Relaxed structures: TaMo5

Films of TaMo5 with (10-10) faces were cut to different thicknesses. Each has the bulk's composition, and bare surfaces. Indices refer to the conventional cell of the ordered crystal (P-3m1). On the cubic axes of the simpler crystal in which Mo and Ta aren't told apart, (10-10) is of the type {211}. The in-plane lattice was held at the bulk's, and all atoms relaxed.

The (10-10) surface of TaMo5 (P-3m1), 3.9 Å film, relaxed in r2SCAN:
6
Lattice="4.4932 0 0 0 5.4808 0 0 0 15.5769" pbc="T T F"
Mo 0 1.023 6.661
Mo 0 3.762 6.705
Ta 2.247 0 7.788
Mo 2.247 2.74 7.788
Mo 0 1.718 8.872
Mo 0 4.458 8.916

The (10-10) surface of TaMo5 (P-3m1), 3.9 Å film, relaxed in PBEsol:
6
Lattice="4.4634 0 0 0 5.4482 0 0 0 15.5769" pbc="T T F"
Mo 0 1.01 6.667
Mo 0 3.732 6.71
Ta 2.232 0 7.788
Mo 2.232 2.724 7.788
Mo 0 1.716 8.867
Mo 0 4.438 8.91

The (10-10) surface of TaMo5 (P-3m1), 7.7 Å film, relaxed in r2SCAN:
12
Lattice="4.4932 0 0 0 5.4808 0 0 0 19.4424" pbc="T T F"
Mo 0 0.973 6.642
Mo 0 3.709 6.7
Ta 2.247 0.01 7.735
Mo 2.247 2.746 7.766
Mo 0 1.789 9.06
Mo 0 4.537 9.073
Mo 2.247 0.944 10.369
Mo 2.247 3.692 10.383
Mo 0 2.735 11.676
Ta 0 5.471 11.707
Mo 2.247 1.772 12.742
Mo 2.247 4.508 12.801

The (10-10) surface of TaMo5 (P-3m1), 7.7 Å film, relaxed in PBEsol:
12
Lattice="4.4634 0 0 0 5.4482 0 0 0 19.4424" pbc="T T F"
Mo 0 0.968 6.662
Mo 0 3.68 6.719
Ta 2.232 0.01 7.748
Mo 2.232 2.728 7.778
Mo 0 1.785 9.069
Mo 0 4.514 9.08
Mo 2.232 0.934 10.363
Mo 2.232 3.663 10.373
Mo 0 2.72 11.664
Ta 0 5.438 11.694
Mo 2.232 1.768 12.723
Mo 2.232 4.48 12.78

The (10-10) surface of TaMo5 (P-3m1), 11.6 Å film, relaxed in r2SCAN:
18
Lattice="4.4932 0 0 0 5.4808 0 0 0 23.3078" pbc="T T F"
Mo 0 0.961 6.624
Mo 0 3.681 6.69
Ta 2.247 0.007 7.733
Mo 2.247 2.738 7.764
Mo 0 1.763 9.047
Mo 0 4.515 9.046
Mo 2.247 0.903 10.341
Mo 2.247 3.634 10.349
Ta 0 0 11.654
Mo 0 2.74 11.654
Mo 2.247 1.847 12.959
Mo 2.247 4.578 12.966
Mo 0 0.966 14.262
Mo 0 3.718 14.26
Mo 2.247 2.743 15.544
Ta 2.247 5.474 15.574
Mo 0 1.8 16.617
Mo 0 4.52 16.684

The (10-10) surface of TaMo5 (P-3m1), 11.6 Å film, relaxed in PBEsol:
18
Lattice="4.4634 0 0 0 5.4482 0 0 0 23.3078" pbc="T T F"
Mo 0 0.953 6.66
Mo 0 3.652 6.722
Ta 2.232 0.006 7.756
Mo 2.232 2.72 7.788
Mo 0 1.757 9.069
Mo 0 4.49 9.067
Mo 2.232 0.897 10.351
Mo 2.232 3.609 10.358
Ta 0 0 11.654
Mo 0 2.724 11.654
Mo 2.232 1.839 12.95
Mo 2.232 4.551 12.957
Mo 0 0.958 14.241
Mo 0 3.691 14.239
Mo 2.232 2.728 15.52
Ta 2.232 5.442 15.551
Mo 0 1.796 16.586
Mo 0 4.495 16.648

The (10-10) surface of TaMo5 (P-3m1), 15.5 Å film, relaxed in r2SCAN:
24
Lattice="4.4932 0 0 0 5.4808 0 0 0 27.1732" pbc="T T F"
Mo 0 0.987 6.623
Mo 0 3.707 6.687
Ta 2.247 0.017 7.727
Mo 2.247 2.751 7.746
Mo 0 1.779 9.042
Mo 0 4.526 9.046
Mo 2.247 0.922 10.331
Mo 2.247 3.649 10.335
Mo 0 2.736 11.664
Ta 0 5.479 11.663
Mo 2.247 1.824 12.938
Mo 2.247 4.561 12.936
Mo 0 0.92 14.237
Mo 0 3.656 14.235
Ta 2.247 0.002 15.51
Mo 2.247 2.745 15.509
Mo 0 1.832 16.838
Mo 0 4.558 16.842
Mo 2.247 0.955 18.127
Mo 2.247 3.701 18.131
Mo 0 2.73 19.428
Ta 0 5.464 19.446
Mo 2.247 1.774 20.486
Mo 2.247 4.494 20.55

The (10-10) surface of TaMo5 (P-3m1), 15.5 Å film, relaxed in PBEsol:
24
Lattice="4.4634 0 0 0 5.4482 0 0 0 27.1732" pbc="T T F"
Mo 0 0.98 6.673
Mo 0 3.678 6.73
Ta 2.232 0.017 7.763
Mo 2.232 2.733 7.781
Mo 0 1.775 9.077
Mo 0 4.501 9.079
Mo 2.232 0.916 10.354
Mo 2.232 3.623 10.357
Mo 0 2.719 11.677
Ta 0 5.444 11.675
Mo 2.232 1.816 12.943
Mo 2.232 4.534 12.942
Mo 0 0.915 14.231
Mo 0 3.632 14.231
Ta 2.232 0.004 15.498
Mo 2.232 2.73 15.496
Mo 0 1.825 16.817
Mo 0 4.533 16.819
Mo 2.232 0.947 18.094
Mo 2.232 3.673 18.096
Mo 0 2.715 19.393
Ta 0 5.431 19.41
Mo 2.232 1.77 20.443
Mo 2.232 4.468 20.5
